Relaxed structures: YC2

Shear strain was applied to YC2 between [100] and [001]. The strain is the decrease of the right angle between them, in hundredths of a radian. Only the atoms relaxed in the strained cells.

YC2 (I4/mmm), relaxed in r2SCAN:
{"group": "I4/mmm", "cell": {"a": 3.676, "c": 6.185}, "sites": [["C", "4e", 0, 0, 0.3955], ["Y", "2a", 0, 0, 0]]}

YC2 (I4/mmm), relaxed in r2SCAN+D3(BJ)+SOC:
{"group": "I4/mmm", "cell": {"a": 3.659, "c": 6.171}, "sites": [["C", "4e", 0, 0, 0.3953], ["Y", "2a", 0, 0, 0]]}

YC2 (I4/mmm), relaxed in HSE06:
{"group": "I4/mmm", "cell": {"a": 3.668, "c": 6.16}, "sites": [["C", "4e", 0, 0, 0.3955], ["Y", "2a", 0, 0, 0]]}

YC2 (I4/mmm), relaxed in HISS:
{"group": "I4/mmm", "cell": {"a": 3.669, "c": 6.149}, "sites": [["C", "4e", 0, 0, 0.3962], ["Y", "2a", 0, 0, 0]]}

YC2 (I4/mmm), +1.8% shear strain between [100] and [001], relaxed in r2SCAN:
{"group": "C2/m", "cell": {"a": 7.138, "b": 3.676, "c": 3.676, "beta": 119.96}, "sites": [["C", "4i", 0.1045, 0.5, 0.6055], ["Y", "2a", 0, 0, 0]]}

YC2 (I4/mmm), +1.8% shear strain between [100] and [001], relaxed in PBEsol:
{"group": "C2/m", "cell": {"a": 7.082, "b": 3.624, "c": 3.624, "beta": 119.75}, "sites": [["C", "4i", 0.1057, 0.5, 0.6066], ["Y", "2a", 0, 0, 0]]}

YC2 (I4/mmm), +1.8% shear strain between [100] and [001], relaxed in r2SCAN+D3(BJ)+SOC:
{"group": "C2/m", "cell": {"a": 7.117, "b": 3.659, "c": 3.659, "beta": 119.9}, "sites": [["C", "4i", 0.1047, 0.5, 0.6057], ["Y", "2a", 0, 0, 0]]}

YC2 (I4/mmm), +1.8% shear strain between [100] and [001], relaxed in HSE06:
{"group": "C2/m", "cell": {"a": 7.113, "b": 3.668, "c": 3.668, "beta": 120.01}, "sites": [["C", "4i", 0.1045, 0.5, 0.6052], ["Y", "2a", 0, 0, 0]]}

YC2 (I4/mmm), +1.8% shear strain between [100] and [001], relaxed in HISS:
{"group": "C2/m", "cell": {"a": 7.103, "b": 3.669, "c": 3.669, "beta": 120.06}, "sites": [["C", "4i", 0.1038, 0.5, 0.6045], ["Y", "2a", 0, 0, 0]]}

YC2 (I4/mmm), +3.6% shear strain between [100] and [001], relaxed in r2SCAN:
{"group": "C2/m", "cell": {"a": 7.081, "b": 3.676, "c": 3.677, "beta": 119.19}, "sites": [["C", "4i", 0.1045, 0.5, 0.6065], ["Y", "2a", 0, 0, 0]]}

YC2 (I4/mmm), +3.6% shear strain between [100] and [001], relaxed in PBEsol:
{"group": "C2/m", "cell": {"a": 7.026, "b": 3.624, "c": 3.625, "beta": 118.97}, "sites": [["C", "4i", 0.1057, 0.5, 0.6075], ["Y", "2a", 0, 0, 0]]}

YC2 (I4/mmm), +3.6% shear strain between [100] and [001], relaxed in r2SCAN+D3(BJ)+SOC:
{"group": "C2/m", "cell": {"a": 7.061, "b": 3.659, "c": 3.659, "beta": 119.13}, "sites": [["C", "4i", 0.1047, 0.5, 0.6066], ["Y", "2a", 0, 0, 0]]}

YC2 (I4/mmm), +3.6% shear strain between [100] and [001], relaxed in HSE06:
{"group": "C2/m", "cell": {"a": 7.056, "b": 3.668, "c": 3.668, "beta": 119.24}, "sites": [["C", "4i", 0.1044, 0.5, 0.6059], ["Y", "2a", 0, 0, 0]]}

YC2 (I4/mmm), +3.6% shear strain between [100] and [001], relaxed in HISS:
{"group": "C2/m", "cell": {"a": 7.047, "b": 3.669, "c": 3.669, "beta": 119.29}, "sites": [["C", "4i", 0.1037, 0.5, 0.6051], ["Y", "2a", 0, 0, 0]]}

YC2 (I4/mmm), +5.4% shear strain between [100] and [001], relaxed in r2SCAN:
{"group": "C2/m", "cell": {"a": 7.025, "b": 3.676, "c": 3.677, "beta": 118.42}, "sites": [["C", "4i", 0.1044, 0.5, 0.6075], ["Y", "2a", 0, 0, 0]]}

YC2 (I4/mmm), +5.4% shear strain between [100] and [001], relaxed in PBEsol:
{"group": "C2/m", "cell": {"a": 6.97, "b": 3.624, "c": 3.626, "beta": 118.2}, "sites": [["C", "4i", 0.1056, 0.5, 0.6083], ["Y", "2a", 0, 0, 0]]}

YC2 (I4/mmm), +5.4% shear strain between [100] and [001], relaxed in r2SCAN+D3(BJ)+SOC:
{"group": "C2/m", "cell": {"a": 7.004, "b": 3.659, "c": 3.66, "beta": 118.36}, "sites": [["C", "4i", 0.1046, 0.5, 0.6075], ["Y", "2a", 0, 0, 0]]}

YC2 (I4/mmm), +5.4% shear strain between [100] and [001], relaxed in HSE06:
{"group": "C2/m", "cell": {"a": 7.0, "b": 3.668, "c": 3.669, "beta": 118.47}, "sites": [["C", "4i", 0.1044, 0.5, 0.6065], ["Y", "2a", 0, 0, 0]]}

YC2 (I4/mmm), +5.4% shear strain between [100] and [001], relaxed in HISS:
{"group": "C2/m", "cell": {"a": 6.991, "b": 3.669, "c": 3.67, "beta": 118.52}, "sites": [["C", "4i", 0.1037, 0.5, 0.6057], ["Y", "2a", 0, 0, 0]]}
